Relaxed structures: Cd6SSeTe4

One point defect at a time was put into Cd6SSeTe4: Cd vacancy (site 2 of 6); Cd vacancy (site 5 of 6); Te vacancy (site 2 of 4). The perfect cell has 24 atoms. Its lattice was held, and the atoms relaxed.

Cd6SSeTe4 (Cm), relaxed in PBEsol:
{"group": "Cm", "cell": {"a": 23.157, "b": 4.463, "c": 7.284, "beta": 90.07}, "sites": [["Cd", "2a", 0.0642, 0.5, 0.9858], ["Cd", "2a", 0.1056, 0, 0.4668], ["Cd", "2a", 0.2111, 0, 0.0137], ["Cd", "2a", 0.2767, 0.5, 0.5105], ["Cd", "2a", 0.3893, 0.5, 0.0116], ["Cd", "2a", 0.4528, 0, 0.5137], ["S", "2a", 0.1065, 0, 0.1151], ["Se", "2a", 0.0615, 0.5, 0.6174], ["Te", "2a", 0.2156, 0, 0.6288], ["Te", "2a", 0.2741, 0.5, 0.1281], ["Te", "2a", 0.3911, 0.5, 0.6295], ["Te", "2a", 0.4514, 0, 0.129]]}

Cd6SSeTe4 (Cm), relaxed in r2SCAN:
{"group": "Cm", "cell": {"a": 23.414, "b": 4.506, "c": 7.356, "beta": 90.06}, "sites": [["Cd", "2a", 0.0644, 0.5, 0.9862], ["Cd", "2a", 0.1054, 0, 0.4678], ["Cd", "2a", 0.2113, 0, 0.0135], ["Cd", "2a", 0.2765, 0.5, 0.5103], ["Cd", "2a", 0.3895, 0.5, 0.0113], ["Cd", "2a", 0.4526, 0, 0.5134], ["S", "2a", 0.1069, 0, 0.1157], ["Se", "2a", 0.061, 0.5, 0.6178], ["Te", "2a", 0.2155, 0, 0.6284], ["Te", "2a", 0.2742, 0.5, 0.1279], ["Te", "2a", 0.3909, 0.5, 0.6292], ["Te", "2a", 0.4516, 0, 0.1286]]}

A neutral Cd vacancy (site 2 of 6) in Cd6SSeTe4 (Cm), 24-atom cell, relaxed in PBEsol:
23
Lattice="0.0046 -4.4635 7.2845 -0.0046 -4.4635 -7.2845 11.5784 2.2317 0.0073" pbc="T T T"
S 9.135 -2.223 -6.396
Cd 9.204 -2.154 -3.796
Cd 5.007 -4.465 -3.553
Te 2.329 -4.211 -2.841
Se 10.324 0.006 -2.766
Se 10.176 -4.464 -2.724
Te 6.546 -2.236 -2.741
Cd 2.546 -4.514 -0.058
Cd 10.108 0.002 -0.125
Cd 2.557 0.059 -0.06
Cd 10.233 -4.461 -0.005
Cd 6.729 -6.681 0.114
Cd 6.752 -2.239 0.083
Te 5.211 -4.449 0.918
Te 1.188 -2.227 0.939
S 9.146 -2.234 0.899
Te 5.228 -0.009 0.906
Te 1.261 -6.696 1.148
Cd 9.177 -2.306 3.503
Cd 5.005 -4.474 3.749
Cd 1.154 -2.239 3.784
Te 2.324 -4.731 4.446
Te 6.505 -2.236 4.567

A neutral Cd vacancy (site 2 of 6) in Cd6SSeTe4 (Cm), 24-atom cell, relaxed in r2SCAN:
23
Lattice="0.004 -4.5059 7.3565 -0.004 -4.5059 -7.3565 11.707 2.253 0.0064" pbc="T T T"
S 9.225 -2.243 -6.462
Cd 9.304 -2.181 -3.84
Cd 5.084 -4.512 -3.587
Se 10.291 -4.507 -2.761
Te 2.392 -4.302 -2.843
Te 6.623 -2.26 -2.766
Se 10.386 0.005 -2.786
Cd 10.206 0.003 -0.13
Cd 2.581 -4.544 -0.033
Cd 10.322 -4.505 -0.021
Cd 2.591 0.046 -0.039
Cd 6.797 -6.746 0.116
Cd 6.821 -2.261 0.083
Te 5.275 -4.491 0.932
S 9.237 -2.258 0.901
Te 1.182 -2.248 0.944
Te 5.29 -0.011 0.919
Te 1.256 -6.761 1.1
Cd 9.287 -2.322 3.526
Cd 5.089 -4.509 3.789
Cd 1.153 -2.26 3.808
Te 2.392 -4.722 4.513
Te 6.595 -2.253 4.616

A neutral Cd vacancy (site 5 of 6) in Cd6SSeTe4 (Cm), 24-atom cell, relaxed in PBEsol:
23
Lattice="0.0046 -4.4635 7.2845 -0.0046 -4.4635 -7.2845 11.5784 2.2317 0.0073" pbc="T T T"
S 9.175 -2.28 -6.35
Cd 9.24 -2.362 -3.846
Cd 0.999 -2.238 -3.678
Cd 5.168 -4.466 -3.575
Te 2.489 -4.468 -2.755
Te 6.607 -2.243 -2.664
Se 10.113 -0.001 -2.734
Se 10.234 -4.469 -2.599
Cd 10.001 -0.001 0.004
Cd 2.53 -4.591 0.067
Cd 2.503 0.136 0.06
Cd 6.84 -6.691 0.166
Cd 6.794 -2.208 0.166
Te 0.854 -6.686 0.807
Te 1.19 -2.235 0.828
Te 5.231 -4.473 0.902
S 9.139 -2.168 0.936
Te 5.196 0.032 0.908
Cd 9.233 -2.106 3.438
Cd 1.01 -2.247 3.615
Cd 5.193 -4.477 3.703
Te 2.509 -4.478 4.523
Te 6.6 -2.232 4.618

A neutral Cd vacancy (site 5 of 6) in Cd6SSeTe4 (Cm), 24-atom cell, relaxed in r2SCAN:
23
Lattice="0.004 -4.5059 7.3565 -0.004 -4.5059 -7.3565 11.707 2.253 0.0064" pbc="T T T"
S 9.248 -2.324 -6.407
Cd 9.337 -2.374 -3.883
Cd 1.013 -2.259 -3.689
Cd 5.227 -4.508 -3.618
Te 2.525 -4.513 -2.783
Se 10.235 -0.002 -2.764
Se 10.348 -4.511 -2.663
Te 6.674 -2.265 -2.696
Cd 10.11 -0.001 -0.004
Cd 2.565 -4.617 0.065
Cd 2.536 0.121 0.058
Cd 6.905 -6.75 0.158
Cd 6.866 -2.236 0.159
Te 0.919 -6.749 0.842
Te 1.197 -2.256 0.843
Te 5.288 -4.513 0.915
Te 5.254 0.027 0.913
S 9.218 -2.168 0.952
Cd 9.33 -2.137 3.474
Cd 5.25 -4.52 3.742
Cd 1.024 -2.266 3.658
Te 2.541 -4.516 4.569
Te 6.666 -2.252 4.657

A neutral Te vacancy (site 2 of 4) in Cd6SSeTe4 (Cm), 24-atom cell, relaxed in PBEsol:
23
Lattice="0.0046 -4.4635 7.2845 -0.0046 -4.4635 -7.2845 11.5784 2.2317 0.0073" pbc="T T T"
Cd 2.377 -3.941 -6.83
S 9.172 -2.24 -6.512
Cd 9.174 -2.154 -3.904
Cd 5.112 -4.512 -3.4
Se 10.481 0.003 -3.031
Se 10.175 -4.46 -2.888
Te 6.594 -2.215 -2.708
Te 2.454 -4.435 -2.5
Cd 9.542 -4.454 -0.346
Cd 10.302 -0.008 -0.289
Cd 6.578 -2.203 0.098
Cd 6.672 -6.731 0.195
Cd 2.415 -4.967 0.443
S 9.095 -2.21 0.752
Te 1.265 -2.238 0.91
Te 5.194 -4.489 1.032
Te 5.154 0.017 1.056
Cd 1.503 -6.703 3.074
Cd 9.187 -2.302 3.355
Cd 1.213 -2.23 3.705
Cd 5.068 -4.421 3.861
Te 6.657 -2.256 4.641
Te 2.428 -4.499 4.791
